Relaxed structures: Mg3Y3RhCuZn

In Mg3Y3RhCuZn, every Mg atom was replaced by Cd or In. Each began in the structure of Mg3Y3RhCuZn, and the atoms and the lattice relaxed within its symmetry.

Cd3Y3RhCuZn (P-62c), relaxed in PBEsol (VASP):
{"group": "P-62c", "cell": {"a": 7.4, "c": 7.742}, "sites": [["Cd", "6h", 0.0004, 0.2474, 0.25], ["Cu", "2a", 0, 0, 0], ["Rh", "2d", "1/3", "2/3", 0.75], ["Y", "6g", 0, 0.588, 0], ["Zn", "2c", "1/3", "2/3", 0.25]]}

In3Y3RhCuZn (P-62c), relaxed in PBEsol (VASP):
{"group": "P-62c", "cell": {"a": 7.39, "c": 7.885}, "sites": [["Cu", "2a", 0, 0, 0], ["In", "6h", 0.0067, 0.2536, 0.75], ["Rh", "2d", "1/3", "2/3", 0.75], ["Y", "6g", 0, 0.5893, 0], ["Zn", "2c", "1/3", "2/3", 0.25]]}

Cd3Y3RhCuZn (P-62c), held on the lattice of Mg3Y3RhCuZn, relaxed in r2SCAN (VASP):
{"group": "P-62c", "cell": {"a": 7.483, "c": 7.936}, "sites": [["Cd", "6h", 0.0005, 0.2458, 0.75], ["Cu", "2a", 0, 0, 0], ["Rh", "2d", "1/3", "2/3", 0.75], ["Y", "6g", 0, 0.5868, 0], ["Zn", "2c", "1/3", "2/3", 0.25]]}

Cd3Y3RhCuZn (P-62c), held on the lattice of Mg3Y3RhCuZn, relaxed in PBEsol (VASP):
{"group": "P-62c", "cell": {"a": 7.419, "c": 7.849}, "sites": [["Cd", "6h", 0.0004, 0.2468, 0.75], ["Cu", "2a", 0, 0, 0], ["Rh", "2d", "1/3", "2/3", 0.75], ["Y", "6g", 0, 0.5873, 0], ["Zn", "2c", "1/3", "2/3", 0.25]]}
